Relaxed structures: SrCaZr2O6

Hydrostatic pressure was applied to SrCaZr2O6. The atoms and the lattice relaxed at each pressure.

SrCaZr2O6 (Imm2), relaxed in PBE (CP2K):
{"group": "Imm2", "cell": {"a": 5.855, "b": 8.179, "c": 5.815}, "sites": [["Ca", "2a", 0, 0, 0.0245], ["O", "2a", 0, 0, 0.6107], ["O", "2b", 0, 0.5, 0.4148], ["O", "8e", 0.2409, 0.1955, 0.2395], ["Sr", "2b", 0, 0.5, 0.9893], ["Zr", "4d", 0, 0.25, 0.5013]]}

SrCaZr2O6 (Imm2), at 5 GPa, relaxed in LDA (VASP):
{"group": "Imm2", "cell": {"a": 5.663, "b": 7.905, "c": 5.661}, "sites": [["Ca", "2a", 0, 0, 0.0257], ["O", "2a", 0, 0, 0.6205], ["O", "2b", 0, 0.5, 0.4066], ["O", "8e", 0.2404, 0.19, 0.2393], ["Sr", "2b", 0, 0.5, 0.9874], ["Zr", "4d", 0, 0.2495, 0.5013]]}

SrCaZr2O6 (Imm2), at 5 GPa, relaxed in PBE (CP2K):
{"group": "Imm2", "cell": {"a": 5.788, "b": 8.083, "c": 5.768}, "sites": [["Ca", "2a", 0, 0, 0.0235], ["O", "2a", 0, 0, 0.6143], ["O", "2b", 0, 0.5, 0.4121], ["O", "8e", 0.2407, 0.194, 0.2395], ["Sr", "2b", 0, 0.5, 0.9894], ["Zr", "4d", 0, 0.2498, 0.5013]]}

SrCaZr2O6 (Imm2), at 10 GPa, relaxed in LDA (VASP):
{"group": "Imm2", "cell": {"a": 5.607, "b": 7.83, "c": 5.63}, "sites": [["Ca", "2a", 0, 0, 0.0248], ["O", "2a", 0, 0, 0.6231], ["O", "2b", 0, 0.5, 0.4046], ["O", "8e", 0.2403, 0.1888, 0.2393], ["Sr", "2b", 0, 0.5, 0.9878], ["Zr", "4d", 0, 0.2492, 0.5014]]}

SrCaZr2O6 (Imm2), at 10 GPa, relaxed in PBE (CP2K):
{"group": "Imm2", "cell": {"a": 5.727, "b": 7.997, "c": 5.729}, "sites": [["Ca", "2a", 0, 0, 0.0228], ["O", "2a", 0, 0, 0.6177], ["O", "2b", 0, 0.5, 0.4097], ["O", "8e", 0.2405, 0.1925, 0.2394], ["Sr", "2b", 0, 0.5, 0.9895], ["Zr", "4d", 0, 0.2496, 0.5014]]}

SrCaZr2O6 (Imm2), at 15 GPa, relaxed in LDA (VASP):
{"group": "Imm2", "cell": {"a": 5.554, "b": 7.763, "c": 5.605}, "sites": [["Ca", "2a", 0, 0, 0.0239], ["O", "2a", 0, 0, 0.6253], ["O", "2b", 0, 0.5, 0.4029], ["O", "8e", 0.2402, 0.1877, 0.2392], ["Sr", "2b", 0, 0.5, 0.9882], ["Zr", "4d", 0, 0.2491, 0.5014]]}

SrCaZr2O6 (Imm2), at 15 GPa, relaxed in PBE (CP2K):
{"group": "Imm2", "cell": {"a": 5.67, "b": 7.921, "c": 5.696}, "sites": [["Ca", "2a", 0, 0, 0.0222], ["O", "2a", 0, 0, 0.6204], ["O", "2b", 0, 0.5, 0.4077], ["O", "8e", 0.2403, 0.1912, 0.2393], ["Sr", "2b", 0, 0.5, 0.9897], ["Zr", "4d", 0, 0.2494, 0.5014]]}

SrCaZr2O6 (Imm2), at 20 GPa, relaxed in LDA (VASP):
{"group": "Imm2", "cell": {"a": 5.505, "b": 7.7, "c": 5.583}, "sites": [["Ca", "2a", 0, 0, 0.0232], ["O", "2a", 0, 0, 0.6273], ["O", "2b", 0, 0.5, 0.4012], ["O", "8e", 0.2401, 0.1867, 0.2392], ["Sr", "2b", 0, 0.5, 0.9886], ["Zr", "4d", 0, 0.2489, 0.5015]]}

SrCaZr2O6 (Imm2), at 20 GPa, relaxed in PBE (CP2K):
{"group": "Imm2", "cell": {"a": 5.618, "b": 7.852, "c": 5.667}, "sites": [["Ca", "2a", 0, 0, 0.0216], ["O", "2a", 0, 0, 0.6226], ["O", "2b", 0, 0.5, 0.406], ["O", "8e", 0.2402, 0.1901, 0.2392], ["Sr", "2b", 0, 0.5, 0.99], ["Zr", "4d", 0, 0.2492, 0.5015]]}
